Relaxed structures: Ag3NO3Se

In Ag3NO3Se, one Ag atom in 12 was replaced by Sn, Sb or Bi. All runs used one cell of 32 atoms, in which the atoms and the lattice relaxed.

Ag3NO3Se (R3c), relaxed in HSEsol:
{"group": "R3c", "cell": {"a": 8.401, "c": 11.555}, "sites": [["Ag", "18b", 0.0626, 0.2589, 0.0027], ["N", "6a", 0, 0, 0.0722], ["O", "18b", 0.065, 0.2061, 0.2741], ["Se", "6a", 0, 0, 0.2201]]}

Sn substituting for Ag in Ag3NO3Se (R3c), 1 in 12, relaxed in r2SCAN:
32
Lattice="-8.4709 -0.0374 0.1084 4.2008 -7.5769 0.0939 4.1242 -2.6724 7.5219" pbc="T T T"
Ag -6.468 -0.475 0.194
Se -0.039 -5.15 0.805
N 4.19 -7.52 0.854
O 1.129 -6.181 1.421
O -1.53 -5.731 1.351
O 0.148 -3.683 1.688
Ag -6.21 -2.956 1.893
Ag -3.706 -0.675 1.889
Ag -2.982 -4.202 1.956
Se 4.123 -7.509 2.589
N -4.215 -2.622 2.731
O 2.729 -8.187 3.196
O 4.179 -5.954 3.24
O 5.437 -8.348 3.258
Ag 2.03 -5.451 3.839
Sn -0.845 -3.333 3.833
Ag -1.377 -6.966 3.889
Se -4.279 -2.643 4.466
N -0.092 -5.297 4.558
O 2.719 -3.161 4.969
O -3.084 -3.67 5.122
O 0.164 -8.695 5.234
Ag 5.443 -9.187 5.739
Ag 2.24 -8.026 5.714
Ag 4.762 -5.649 5.847
Se -0.091 -5.252 6.306
N 4.191 -7.616 6.62
O -0.363 -3.664 6.809
O 1.376 -5.753 6.945
O -1.293 -6.227 6.965
Ag 2.804 -4.155 7.514
Ag -0.825 -8.305 7.68

Sn substituting for Ag in Ag3NO3Se (R3c), 1 in 12, relaxed in PBEsol:
32
Lattice="-8.3557 0.001 0.0216 4.1791 -7.4777 0.1294 4.1589 -2.6401 7.6488" pbc="T T T"
Ag -4.798 -5.547 0.137
Ag -6.37 -0.484 0.131
Se -0.022 -5.032 0.788
N 4.205 -7.436 0.885
O -1.538 -5.578 1.337
O 1.122 -6.128 1.379
O 0.221 -3.561 1.646
Ag -2.895 -4.046 1.942
Ag 2.293 -2.966 1.898
Ag 0.477 -8.099 1.995
Se 4.11 -7.432 2.643
N -4.136 -2.525 2.692
O 2.741 -8.204 3.221
O 5.464 -8.212 3.336
O 4.07 -5.861 3.291
Ag 2.008 -5.41 3.888
Ag -1.341 -6.825 3.963
Sn -0.788 -3.228 3.988
Se -4.154 -2.551 4.466
N -0.016 -5.284 4.609
O -2.944 -3.649 5.089
O 2.715 -3.073 5.1
O 0.346 -8.509 5.292
Ag 2.365 -7.946 5.814
Ag 5.527 -8.996 5.893
Ag 4.815 -5.572 5.945
Se 0.008 -5.202 6.376
N 4.244 -7.489 6.691
O -0.334 -3.571 6.769
O 1.509 -5.625 7.035
O -1.173 -6.181 7.101
Ag 2.879 -4.071 7.629

Sn substituting for Ag in Ag3NO3Se (R3c), 1 in 12, relaxed in r2SCAN+rVV10:
32
Lattice="-8.4145 -0.0471 0.1311 4.1636 -7.5018 0.0876 4.0724 -2.6492 7.4361" pbc="T T T"
Ag -6.409 -0.454 0.201
N 4.148 -7.45 0.83
Se -0.042 -5.094 0.803
O 1.151 -6.09 1.431
O -1.518 -5.709 1.362
O 0.105 -3.611 1.662
Ag -2.975 -4.178 1.935
Ag -6.19 -2.921 1.866
Ag -3.676 -0.673 1.851
Se 4.084 -7.443 2.56
N -4.201 -2.603 2.711
O 5.374 -8.322 3.227
O 2.669 -8.081 3.17
O 4.187 -5.893 3.22
Ag -1.383 -6.924 3.831
Ag 2.015 -5.377 3.788
Sn -0.87 -3.266 3.811
Se -4.271 -2.627 4.441
N -0.115 -5.245 4.497
O 2.687 -3.179 4.925
O -3.051 -3.625 5.106
O 0.093 -8.6 5.211
Ag 5.364 -9.147 5.681
Ag 2.175 -7.95 5.656
Ag 4.722 -5.6 5.767
Se -0.113 -5.212 6.239
N 4.132 -7.554 6.535
O -0.337 -3.617 6.757
O -1.342 -6.154 6.899
O 1.339 -5.757 6.884
Ag 2.771 -4.165 7.44
Ag -0.889 -8.225 7.622

Sn substituting for Ag in Ag3NO3Se (R3c), 1 in 12, relaxed in HSE06:
32
Lattice="-8.6939 -0.017 0.0184 4.332 -7.647 0.1747 4.3222 -2.7364 7.7346" pbc="T T T"
Ag -6.726 -0.547 0.119
Se 0.035 -5.224 0.769
N 4.341 -7.579 0.937
O 1.078 -6.406 1.276
O -1.489 -5.675 1.253
O 0.4 -3.875 1.75
Ag -2.915 -4.13 2.118
Ag 0.51 -8.333 2.213
Ag 2.416 -3.157 2.163
Se 4.239 -7.507 2.647
N -4.342 -2.62 2.893
O 2.981 -8.392 3.232
O 4.026 -5.956 3.225
O 5.645 -8.082 3.349
Sn -0.725 -3.445 3.851
Ag -1.468 -6.773 3.999
Ag 1.987 -5.68 4.011
Se -4.307 -2.647 4.615
N -0.027 -5.373 4.785
O -3.184 -3.757 5.189
O 2.936 -3.029 5.278
O 0.486 -8.817 5.394
Ag 5.225 -9.414 5.561
Ag 2.568 -8.239 5.886
Ag 4.943 -5.685 6.084
Se -0.014 -5.347 6.522
N 4.469 -7.638 6.834
O -1.102 -6.423 7.143
O 1.485 -5.696 7.125
O -0.438 -3.843 7.068
Ag 2.902 -4.095 7.698
Ag -0.531 -8.422 7.826

Sb substituting for Ag in Ag3NO3Se (R3c), 1 in 12, relaxed in r2SCAN:
32
Lattice="-8.2272 -0.017 -0.0447 4.0989 -7.5509 0.0976 4.1527 -2.5954 7.9323" pbc="T T T"
Ag -1.16 -1.556 0.024
Ag -4.604 -5.634 0.078
Ag -6.188 -0.475 0.187
Se 0.083 -5.026 0.523
O -1.446 -5.568 0.945
N 4.141 -7.523 0.951
O 1.146 -6.099 1.265
O 0.331 -3.526 1.263
Ag 0.446 -8.037 2.147
Ag -2.808 -4.106 2.05
Ag 2.225 -3.011 2.125
Se 4.02 -7.451 2.669
N -4.13 -2.461 2.922
O 2.69 -8.261 3.25
O 3.892 -5.88 3.27
O 5.396 -8.129 3.369
Ag 1.805 -5.464 3.943
Sb -0.853 -3.429 4.045
Ag -1.391 -6.833 4.228
Se -4.113 -2.525 4.635
N -0.156 -5.226 4.968
O -2.74 -3.471 5.237
O 0.222 -8.58 5.444
O 2.827 -3.241 5.41
Ag 4.725 -9.37 5.644
Ag 2.35 -7.904 5.89
Ag 4.884 -5.484 6.078
Se 0.13 -5.2 6.728
N 4.415 -7.469 6.757
O 1.667 -5.719 7.096
O -0.984 -6.201 7.435
O -0.052 -3.691 7.413

Sb substituting for Ag in Ag3NO3Se (R3c), 1 in 12, relaxed in PBEsol:
32
Lattice="-8.1857 0.0521 -0.1604 4.1422 -7.4179 0.209 4.2643 -2.628 8.0808" pbc="T T T"
Ag -6.203 -0.438 0.039
Ag -4.458 -5.439 0.142
Se 0.12 -4.907 0.606
N 4.194 -7.392 1.043
O -1.422 -5.398 1.096
O 1.189 -6.055 1.246
O 0.46 -3.425 1.377
Ag -2.717 -3.922 2.076
Ag 0.555 -7.901 2.211
Ag 2.337 -3.046 2.247
Se 4.09 -7.4 2.791
N -4.02 -2.396 2.897
O 2.803 -8.327 3.314
O 3.876 -5.848 3.44
O 5.516 -8.036 3.465
Ag 1.845 -5.462 4.048
Sb -0.686 -3.34 4.053
Ag -1.299 -6.676 4.241
Se -3.984 -2.444 4.647
N -0.047 -5.169 5.008
O -2.62 -3.43 5.254
O 0.452 -8.344 5.525
O 2.847 -3.127 5.534
Ag 4.893 -9.188 5.832
Ag 2.484 -7.84 6.163
Ag 5.029 -5.419 6.297
Se 0.25 -5.135 6.799
N 4.469 -7.343 6.959
O 1.818 -5.603 7.194
O -0.843 -6.174 7.523
O 0.02 -3.607 7.47
Ag 3.09 -4.082 8.049

Sb substituting for Ag in Ag3NO3Se (R3c), 1 in 12, relaxed in r2SCAN+rVV10:
32
Lattice="-8.1824 -0.0315 -0.0659 4.0633 -7.4864 0.1139 4.1465 -2.5755 7.82" pbc="T T T"
Ag -1.177 -1.59 0.047
Ag -4.651 -5.578 0.065
Ag -6.149 -0.45 0.111
Se 0.084 -4.996 0.523
N 4.09 -7.458 0.921
O -1.433 -5.571 0.946
O 1.166 -6.034 1.293
O 0.292 -3.482 1.254
Ag -2.825 -4.082 1.976
Ag 0.444 -7.983 2.11
Ag 2.185 -2.959 2.109
Se 4.004 -7.392 2.636
N -4.118 -2.446 2.873
O 2.665 -8.185 3.232
O 5.381 -8.097 3.31
O 3.916 -5.827 3.265
Ag 1.815 -5.397 3.874
Sb -0.853 -3.402 3.942
Ag -1.374 -6.801 4.138
Se -4.094 -2.507 4.583
N -0.15 -5.197 4.875
O -2.712 -3.433 5.186
O 0.198 -8.495 5.404
O 2.81 -3.224 5.386
Ag 0.686 -1.846 5.44
Ag 2.366 -7.863 5.778
Ag 4.863 -5.441 5.983
Se 0.134 -5.167 6.629
N 4.428 -7.43 6.651
O 1.644 -5.75 7.02
O -1.027 -6.109 7.348
O 0.015 -3.644 7.3

Sb substituting for Ag in Ag3NO3Se (R3c), 1 in 12, relaxed in HSEsol:
32
Lattice="-8.1703 0.012 -0.0307 4.0971 -7.4875 0.071 4.1197 -2.5628 7.9173" pbc="T T T"
Ag -1.162 -1.5 0.025
Ag -4.55 -5.584 0.068
Ag -6.181 -0.443 0.195
Se 0.087 -4.978 0.517
O -1.429 -5.481 0.948
N 4.13 -7.46 0.951
O 1.128 -6.073 1.202
O 0.381 -3.517 1.262
Ag 0.504 -7.987 2.103
Ag -2.728 -4.035 2.091
Ag 2.244 -3.002 2.107
Se 4.007 -7.383 2.65
N -4.086 -2.43 2.918
O 2.722 -8.226 3.226
O 3.828 -5.832 3.227
O 5.386 -8.004 3.34
Ag 1.804 -5.414 3.969
Sb -0.816 -3.355 4.056
Ag -1.352 -6.721 4.207
Se -4.057 -2.481 4.613
N -0.136 -5.148 4.968
O -2.717 -3.418 5.194
O 0.286 -8.486 5.373
O 2.836 -3.201 5.371
Ag 4.731 -9.233 5.635
Ag 2.331 -7.824 5.92
Ag 4.848 -5.431 6.05
N 4.348 -7.376 6.749
Se 0.116 -5.126 6.707
O 1.648 -5.579 7.086
O -0.952 -6.162 7.388
O -0.137 -3.644 7.375

Sb substituting for Ag in Ag3NO3Se (R3c), 1 in 12, relaxed in HSE06:
32
Lattice="-8.3393 0.107 0.0117 4.2686 -7.6586 0.0014 4.1927 -2.5998 8.1686" pbc="T T T"
Ag -1.23 -1.417 0.031
Ag -4.568 -5.627 0.096
Ag -6.376 -0.428 0.253
Se 0.128 -5.025 0.527
N 4.299 -7.603 0.947
O 1.18 -6.183 1.089
O -1.374 -5.479 1.069
O 0.534 -3.581 1.254
Ag 0.646 -8.101 2.115
Ag 2.421 -3.135 2.135
Ag -2.631 -3.954 2.152
Se 4.167 -7.548 2.664
N -4.065 -2.434 2.995
O 2.923 -8.476 3.205
O 3.904 -6.009 3.248
O 5.578 -8.11 3.35
Ag 1.92 -5.537 4.177
Sb -0.699 -3.331 4.237
Ag -1.354 -6.719 4.346
Se -4.03 -2.521 4.699
N -0.084 -5.161 5.155
O -2.636 -3.39 5.277
O 0.356 -8.69 5.418
O 3.104 -3.475 5.399
Ag 4.698 -9.246 5.848
Ag 4.908 -5.503 6.215
Ag 2.244 -7.93 6.302
Se 0.087 -5.164 6.911
N 4.311 -7.43 6.993
O 1.635 -5.546 7.338
O -0.944 -6.292 7.512
O -0.275 -3.719 7.611

Bi substituting for Ag in Ag3NO3Se (R3c), 1 in 12, relaxed in r2SCAN:
32
Lattice="-8.5489 0.0302 -0.0624 4.2991 -7.4854 0.2339 4.3446 -2.7285 7.8024" pbc="T T T"
Ag -4.863 -5.516 0.145
Ag -6.494 -0.431 0.053
Se 0.125 -5.024 0.73
N 4.337 -7.451 0.969
O -1.355 -5.623 1.222
O 1.269 -6.134 1.262
O 0.431 -3.625 1.691
Ag -3.029 -4.158 1.96
Ag 0.6 -8.019 2.216
Ag 2.464 -3.061 2.16
Se 4.253 -7.472 2.689
N -4.209 -2.439 2.895
O 2.957 -8.384 3.216
O 5.656 -8.132 3.344
O 4.067 -5.949 3.386
Bi -0.863 -3.36 3.817
Ag 1.994 -5.56 4.018
Ag -1.387 -6.804 4.108
Se -4.221 -2.484 4.614
N -0.014 -5.318 4.844
O -2.948 -3.478 5.228
O 2.937 -3.1 5.366
O 0.408 -8.469 5.516
Ag 5.078 -9.317 5.681
Ag 2.555 -7.965 5.967
Ag 5.098 -5.496 6.143
Se 0.105 -5.27 6.588
N 4.543 -7.43 6.856
O 1.602 -5.785 7.135
O -0.122 -3.739 7.215
O -1.07 -6.237 7.268
Ag 3.008 -4.179 7.742

Bi substituting for Ag in Ag3NO3Se (R3c), 1 in 12, relaxed in PBEsol:
32
Lattice="-8.4642 0.1053 -0.2585 4.3268 -7.3835 0.3963 4.5026 -2.7785 8.0393" pbc="T T T"
Ag -4.696 -5.316 0.197
Se 0.175 -4.929 0.787
N 4.35 -7.329 1.124
O 1.282 -6.116 1.27
O -1.341 -5.449 1.33
O 0.583 -3.536 1.762
Ag -2.843 -3.958 1.991
Ag 0.733 -7.908 2.34
Ag 2.58 -3.154 2.368
Se 4.343 -7.414 2.872
N -4.055 -2.389 2.871
O 3.079 -8.399 3.378
O 5.797 -8.057 3.471
O 4.11 -5.914 3.626
Bi -0.656 -3.306 3.897
Ag -1.263 -6.692 4.186
Ag 2.057 -5.583 4.155
Se -4.037 -2.433 4.627
N 0.112 -5.299 4.956
O -2.786 -3.491 5.219
O 3.002 -3.058 5.58
O 0.692 -8.321 5.684
Ag 5.305 -9.178 5.918
Ag 2.762 -7.953 6.265
Ag 5.22 -5.5 6.408
Se 0.275 -5.223 6.719
N 4.684 -7.397 7.115
O 1.818 -5.68 7.24
O 0.012 -3.665 7.302
O -0.859 -6.218 7.457
Ag -1.989 -3.091 7.829
Ag 3.156 -4.137 7.957

Bi substituting for Ag in Ag3NO3Se (R3c), 1 in 12, relaxed in r2SCAN+rVV10:
32
Lattice="-8.4828 0.0019 -0.0362 4.2408 -7.4195 0.2038 4.2791 -2.6808 7.677" pbc="T T T"
Ag -4.912 -5.5 0.135
Ag -6.422 -0.444 0.074
Se 0.104 -4.985 0.7
N 4.27 -7.402 0.919
O -1.36 -5.616 1.202
O 1.271 -6.051 1.276
O 0.364 -3.552 1.626
Ag -3.042 -4.136 1.892
Ag 2.399 -2.986 2.077
Ag 0.56 -7.956 2.154
Se 4.197 -7.392 2.636
N -4.209 -2.428 2.855
O 2.873 -8.25 3.193
O 5.583 -8.091 3.293
O 4.072 -5.856 3.323
Bi -0.908 -3.323 3.748
Ag 1.996 -5.432 3.944
Ag -1.391 -6.765 4.031
Se -4.231 -2.474 4.569
N -0.024 -5.271 4.753
O -2.937 -3.439 5.19
O 2.878 -3.107 5.297
O 0.308 -8.389 5.448
Ag 5.026 -9.262 5.577
Ag 2.486 -7.9 5.804
Ag 5.026 -5.446 5.995
Se 0.078 -5.225 6.493
N 4.468 -7.373 6.7
O 1.546 -5.804 7.064
O -0.093 -3.685 7.123
O -1.146 -6.143 7.161
Ag 2.963 -4.204 7.659

Bi substituting for Ag in Ag3NO3Se (R3c), 1 in 12, relaxed in HSEsol:
32
Lattice="-8.5123 0.0502 -0.0545 4.2982 -7.4371 0.2321 4.3254 -2.7206 7.7688" pbc="T T T"
Ag -4.788 -5.473 0.136
Ag -6.497 -0.414 0.052
Se 0.137 -5.002 0.741
N 4.339 -7.393 0.972
O 1.247 -6.125 1.247
O -1.341 -5.561 1.21
O 0.466 -3.645 1.702
Ag -2.988 -4.121 2.018
Ag 0.619 -7.99 2.203
Ag 2.459 -3.051 2.177
Se 4.232 -7.423 2.671
N -4.195 -2.418 2.897
O 2.984 -8.378 3.168
O 5.634 -8.023 3.329
O 3.981 -5.926 3.353
Bi -0.831 -3.338 3.809
Ag 1.944 -5.569 4.003
Ag -1.382 -6.709 4.076
Se -4.171 -2.449 4.598
N -0.017 -5.281 4.841
O -2.943 -3.468 5.184
O 2.953 -3.021 5.35
O 0.51 -8.409 5.473
Ag 5.082 -9.23 5.653
Ag 2.577 -7.9 5.998
Ag 5.082 -5.476 6.12
Se 0.101 -5.231 6.564
N 4.539 -7.383 6.854
O 1.6 -5.677 7.102
O -1.02 -6.227 7.244
O -0.19 -3.725 7.171
Ag 2.993 -4.103 7.681

Bi substituting for Ag in Ag3NO3Se (R3c), 1 in 12, relaxed in HSE06:
32
Lattice="-8.7175 0.0736 -0.027 4.4206 -7.5813 0.2278 4.4108 -2.7866 7.8993" pbc="T T T"
Ag -4.829 -5.556 0.146
Ag -6.685 -0.421 0.089
Se 0.149 -5.094 0.8
N 4.468 -7.514 0.987
O 1.239 -6.257 1.266
O -1.346 -5.626 1.269
O 0.517 -3.759 1.796
Ag -3.011 -4.162 2.093
Ag 0.642 -8.154 2.264
Ag 2.54 -3.14 2.256
Se 4.333 -7.575 2.695
O -1.302 -1.018 2.917
N -4.276 -2.476 2.965
O 5.75 -8.134 3.37
O 4.009 -6.097 3.394
Bi -0.816 -3.389 3.903
Ag 1.949 -5.743 4.082
Ag -1.446 -6.785 4.151
Se -4.232 -2.5 4.678
N -0.037 -5.362 4.927
O -3.02 -3.546 5.259
O 3.082 -3.055 5.408
O 0.602 -8.597 5.527
Ag 5.179 -9.367 5.775
Ag 2.633 -8.049 6.197
Ag 5.17 -5.59 6.257
Se 0.074 -5.321 6.662
N 4.624 -7.518 7.037
O 1.598 -5.703 7.186
O -1.001 -6.381 7.331
O -0.291 -3.831 7.278
Ag 3.023 -4.104 7.774
